Computed properties of Hf2ZrTiSi4 (Pm)

The starting structure is that of TiSi (Pnma), with 1/2 of the Ti replaced by Hf and 1/4 of the Ti replaced by Zr in one ordered arrangement.

The DFT code relaxed the cell in PBEsol, with the DFT code's soft PAW datasets, plane waves to 420 eV, Gaussian smearing of 0.1 eV. A copy was also relaxed with the machine-learned potential PET-MAD-S 1.6.

Computing times, on virtual CPUs of a shared Intel Xeon (Granite Rapids) server
Method | k-points | One run
PBEsol | 7×9×5 | 2.8 min on 1 CPU
r2SCAN | 7×9×5 | 3.6 min on 1 CPU
PET-MAD-S 1.6 | n/a | under 1 s on 1 CPU
One run is the wall time to compute the 8-atom cell from scratch, at fixed geometry with those k-points, plus any analysis of its bands, orbitals and charges, which differs between methods.

The density of states is a broadened average over interpolated bands, and can be 20% or more from the value at the Fermi level itself. The k-mesh alone can make changes of about 3% in the density of states, so its trend here is hardly resolved.

The crystal is monoclinic (Pm). Its primitive cell in extended XYZ format, in Å:
8
Lattice="0 -0.0533 5.1732 -3.7267 0 0 0 -6.7754 0" pbc="T T T"
Si -1.863 -3.698 4.473
Si 0 -3.025 0.727
Si 0 -6.575 1.826
Si -1.863 -0.349 3.318
Ti -1.863 -1.198 0.644
Zr -1.863 -4.602 1.933
Hf 0 -2.229 3.253
Hf 0 -5.638 4.519

Method | Formation energy (eV/atom) | Volume per atom (Å³) | Bulk modulus (GPa) | Density of states at E_F (states/eV per atom)
PBEsol | −0.905 | 16.33 | n/a | 0.26
PET-MAD-S 1.6 | −0.861 | 16.63 | 136 | n/a

It has no band gap in PBEsol, and the states at the Fermi level are mainly Hf d and Ti d.

At 0 K, PET-MAD-S 1.6 finds no imaginary vibration in a supercell of 64 atoms.